Relaxed structures: Si2CGe

Films of Si2CGe with (100) faces were cut to different thicknesses. Each has the bulk's composition, and bare surfaces. Indices refer to the conventional cell of the ordered crystal (P-4m2). The in-plane lattice was held at the bulk's, and all atoms relaxed.

Si2CGe (P-4m2), relaxed in PBEsol (Quantum ESPRESSO):
{"group": "P-4m2", "cell": {"a": 3.474, "c": 9.912}, "sites": [["C", "2g", 0, 0.5, 0.5957], ["Ge", "2g", 0, 0.5, 0.1505], ["Si", "1a", 0, 0, 0], ["Si", "1d", 0, 0, 0.5], ["Si", "2f", 0.5, 0.5, 0.304]]}

The (100) surface of Si2CGe (P-4m2), 5.2 Å film, relaxed in PBEsol (Quantum ESPRESSO):
12
Lattice="3.4745 0 0 0 9.9116 0 0 0 16.4771" pbc="T T F"
Ge 0 1.348 5.873
C 0 6.059 6.72
Si 1.737 6.815 6.752
Si 1.737 2.602 6.941
Si 0 0.664 8.239
C 1.737 3.957 8.239
Si 0 4.974 8.239
Ge 1.737 8.753 8.239
Si 1.737 2.602 9.536
Si 1.737 6.815 9.725
C 0 6.059 9.757
Ge 0 1.348 10.604

The (100) surface of Si2CGe (P-4m2), 8.7 Å film, relaxed in PBEsol (Quantum ESPRESSO):
20
Lattice="3.4745 0 0 0 9.9116 0 0 0 19.9542" pbc="T T F"
Ge 0 1.647 5.753
C 0 5.951 6.841
Si 1.737 6.674 6.762
Si 1.737 2.561 7.106
Si 0 0.371 7.844
Ge 1.737 8.641 8.017
C 1.737 3.934 8.394
Si 0 4.917 8.352
Ge 0 1.355 9.977
Si 1.737 2.934 9.977
C 0 5.976 9.977
Si 1.737 7.028 9.977
C 1.737 3.934 11.56
Si 0 4.917 11.602
Ge 1.737 8.641 11.937
Si 0 0.371 12.11
Si 1.737 2.561 12.848
C 0 5.951 13.113
Si 1.737 6.674 13.192
Ge 0 1.647 14.201

The (100) surface of Si2CGe (P-4m2), 12.2 Å film, relaxed in PBEsol (Quantum ESPRESSO):
28
Lattice="3.4745 0 0 0 9.9116 0 0 0 23.4313" pbc="T T F"
Ge 0 1.817 5.712
Si 1.737 6.614 6.896
C 0 5.886 6.964
Si 1.737 2.526 7.213
Si 0 0.497 7.771
Ge 1.737 8.707 7.921
C 1.737 3.871 8.544
Si 0 4.827 8.459
Si 1.737 6.949 9.805
Ge 0 1.391 9.96
C 0 5.967 10.015
Si 1.737 2.962 10.186
C 1.737 4.067 11.716
Si 0 5.07 11.716
Ge 1.737 8.322 11.716
Si 0 9.803 11.716
Si 1.737 2.962 13.245
C 0 5.967 13.416
Ge 0 1.391 13.471
Si 1.737 6.949 13.627
C 1.737 3.871 14.888
Si 0 4.827 14.972
Ge 1.737 8.707 15.51
Si 0 0.497 15.66
Si 1.737 2.526 16.218
C 0 5.886 16.468
Si 1.737 6.614 16.535
Ge 0 1.817 17.72

The (100) surface of Si2CGe (P-4m2), 15.6 Å film, relaxed in PBEsol (Quantum ESPRESSO):
36
Lattice="3.4745 0 0 0 9.9116 0 0 0 26.9083" pbc="T T F"
Ge 0 1.988 5.686
Si 1.737 6.542 6.95
C 0 5.821 7.015
Si 1.737 2.5 7.318
Si 0 0.596 7.695
Ge 1.737 8.685 7.864
Si 0 4.8 8.532
C 1.737 3.865 8.638
Si 1.737 6.91 9.788
Ge 0 1.407 9.91
C 0 5.941 10.092
Si 1.737 2.945 10.275
Ge 1.737 8.371 11.62
Si 0 9.854 11.665
C 1.737 4.024 11.838
Si 0 5.017 11.787
Ge 0 1.436 13.454
Si 1.737 3.005 13.454
C 0 5.974 13.454
Si 1.737 6.943 13.454
C 1.737 4.024 15.071
Si 0 5.017 15.121
Si 0 9.854 15.244
Ge 1.737 8.371 15.288
Si 1.737 2.945 16.634
C 0 5.941 16.816
Ge 0 1.407 16.998
Si 1.737 6.91 17.121
C 1.737 3.865 18.27
Si 0 4.8 18.377
Ge 1.737 8.685 19.045
Si 0 0.596 19.214
Si 1.737 2.5 19.59
C 0 5.821 19.894
Si 1.737 6.542 19.959
Ge 0 1.988 21.223
